Computed properties of Ni8AuCoSn2 (P3m1)

This crystal was built from Ni8AuCuSn2 (P3m1; itself made from Ni3Sn by substitution) by replacing Cu by Co.

Method
The geometry is from PBEsol (our DFT code, 420 eV cutoff) under symmetry constraints. Single-point runs followed with r2SCAN (VASP). Values from the machine-learned potential MACE-MPA-0 follow a separate relaxation.

Computing times, on virtual CPUs of a shared AMD EPYC server
Method | k-points | One run
PBEsol (our DFT code) | 9×9×3 | 2 min on 1 CPU
r2SCAN (VASP) | 9×9×3 | not given
TM (VASP) | 9×9×3 | not given
MACE-MPA-0 | n/a | under 1 s on 1 CPU
One run is the wall time to compute the 12-atom cell from scratch, at fixed geometry with those k-points, plus any analysis of its bands, orbitals and charges, which differs between methods.

A machine-learned potential finds that this structure, once disturbed, distorts and gains at least 45 meV per atom. The density of states is a broadened average over interpolated bands, and can be 20% or more from the value at the Fermi level itself. Bulk Ni8AuCoSn2 was computed with parallel spins. At its relaxed geometry under PBEsol, one antiparallel start ends within 15 meV per magnetic atom, so the true order is left open.

Structure
The crystal is trigonal (P3m1). Its primitive cell in POSCAR format:
Ni8AuCoSn2
1.0
4.1175 0 0
-2.0587 3.5658 0
0 0 10.1327
Ni Co Sn Au
8 1 2 1
Direct
0.3333 0.6667 0.8411
0.6667 0.3333 0.9144
0 0 0.7468
0 0 0.4986
0.3333 0.6667 0.5864
0.6667 0.3333 0.4165
0.6667 0.3333 0.1599
0 0 0.2471
0.3333 0.6667 0.0882
0.6667 0.3333 0.6671
0.3333 0.6667 0.337
0 0 0.9969

Stability
At 0 K, MACE-MPA-0 finds it unstable against strain.

Properties
Formation energy (eV/atom): PBEsol gives −0.029, MACE-MPA-0 gives −0.001
Spin moment per atom (μB): PBEsol gives 0.20, r2SCAN gives 0.24
Volume per atom (Å³): PBEsol gives 12.40, MACE-MPA-0 gives 12.96
Density of states within 0.4 eV of E_F (states/eV per atom): PBEsol gives 1.17, r2SCAN gives 0.87

It has no band gap in PBEsol, and the states at the Fermi level are mainly Ni d and Co d. The hybrid HSE06 in our DFT code has no result, as its electronic state failed the program's own checks.